Relaxed structures: FeCoAl2

Films of FeCoAl2 with (110) faces were cut to different thicknesses. Each has the bulk's composition, and bare surfaces. The in-plane lattice was held at the bulk's, and all atoms relaxed.

FeCoAl2 (Fm-3m), relaxed in PBEsol:
{"group": "Fm-3m", "cell": {"a": 5.66}, "sites": [["Al", "8c", 0.25, 0.25, 0.25], ["Co", "4b", 0, 0, 0.5], ["Fe", "4a", 0, 0, 0]]}

The (110) surface of FeCoAl2 (Fm-3m), 4.0 Å film, spin-polarized, relaxed in PBEsol:
8
Lattice="4.002 0 0 0 5.6597 0 0 0 15.001" pbc="T T F"
Al 0 1.407 6.159
Al 0 4.253 6.159
Co 2.001 0 6.768
Fe 2.001 2.83 6.758
Fe 0 0 8.243
Co 0 2.83 8.233
Al 2.001 1.423 8.842
Al 2.001 4.237 8.842

The (110) surface of FeCoAl2 (Fm-3m), 6.0 Å film, spin-polarized, relaxed in PBEsol:
12
Lattice="4.002 0 0 0 5.6597 0 0 0 17.002" pbc="T T F"
Al 0 1.401 6.406
Al 0 4.258 6.406
Fe 2.001 2.83 6.46
Co 2.001 0 6.61
Fe 0 0 8.501
Al 2.001 1.45 8.501
Co 0 2.83 8.501
Al 2.001 4.21 8.501
Co 2.001 0 10.392
Fe 2.001 2.83 10.542
Al 0 1.401 10.596
Al 0 4.258 10.596

The (110) surface of FeCoAl2 (Fm-3m), 8.0 Å film, spin-polarized, relaxed in PBEsol:
16
Lattice="4.002 0 0 0 5.6597 0 0 0 19.003" pbc="T T F"
Al 0 1.368 6.385
Al 0 4.292 6.385
Fe 2.001 2.83 6.515
Co 2.001 0 6.588
Co 0 2.83 8.435
Fe 0 0 8.478
Al 2.001 1.399 8.552
Al 2.001 4.26 8.552
Al 0 1.43 10.451
Fe 2.001 2.83 10.525
Al 0 4.229 10.451
Co 2.001 0 10.568
Co 0 2.83 12.415
Fe 0 0 12.488
Al 2.001 1.462 12.618
Al 2.001 4.198 12.618

The (110) surface of FeCoAl2 (Fm-3m), 10.0 Å film, spin-polarized, relaxed in PBEsol:
20
Lattice="4.002 0 0 0 5.6597 0 0 0 21.004" pbc="T T F"
Al 0 1.381 6.404
Al 0 4.279 6.404
Fe 2.001 2.83 6.504
Co 2.001 0 6.581
Fe 0 0 8.479
Al 2.001 1.407 8.534
Co 0 2.83 8.467
Al 2.001 4.253 8.534
Co 2.001 0 10.502
Al 0 1.414 10.502
Fe 2.001 2.83 10.502
Al 0 4.246 10.502
Fe 0 0 12.525
Al 2.001 1.407 12.47
Co 0 2.83 12.537
Al 2.001 4.253 12.47
Co 2.001 0 14.423
Fe 2.001 2.83 14.5
Al 0 1.381 14.6
Al 0 4.279 14.6
